Crystal record: SrPdGa2 (R-3m)

The starting structure is a calculated one from the Alexandria database (agm001952562).

Structure relaxed by r2SCAN in the program VASP. Relaxed separately: PBEsol (GPAW) and the machine-learned potential PET-MAD-S 1.6.

Computing times, on virtual CPUs of a shared Intel Xeon server
Method | k-points | One run
r2SCAN (VASP) | 10×10×10 | not given
r2SCAN (GPAW) | 10×10×10 | 2.7 min on 8 CPUs
PBEsol (GPAW) | 10×10×10 | 2.4 min on 2 CPUs
r2SCAN-L (VASP) | 10×10×10 | not given
mBEEF (VASP) | 10×10×10 | not given
PET-MAD-S 1.6 | n/a | under 1 s on 1 CPU
One run is the wall time to compute the 4-atom cell from scratch, at fixed geometry with those k-points, plus any analysis of its bands, orbitals and charges, which differs between methods.

The Fermi velocity is from interpolated bands, which at times puts it 10 to 20% too low. The density of states is a broadened average over interpolated bands, and can be 20% or more from the value at the Fermi level itself.

Property | r2SCAN | PBEsol | PET-MAD-S 1.6
Formation energy (eV/atom) | −0.627 | −0.595 | −0.654
Volume per atom (Å³) | 22.59 | 22.06 | 22.47
Bulk modulus (GPa) | n/a | n/a | 61
Density of states at E_F (states/eV per atom) | 0.75 | 0.78 | n/a
Mean Fermi velocity (10⁵ m/s) | 4.8 | 4.6 | n/a

It has no band gap in r2SCAN, and the states at the Fermi level are mainly Ga p and Pd d.

At 0 K, PET-MAD-S 1.6 finds no imaginary vibration in a supercell of 32 atoms.

The crystal is trigonal (R-3m). Its primitive cell in fractional coordinates:
a, b, c = 4.328, 4.328, 6.104 Å; α, β, γ = 90°, 110.77°, 120°
Ga 0.4049 0.2025 0.6074
Ga 0.5951 0.7975 0.3926
Sr 0 0 0
Pd 0 0.5 0.5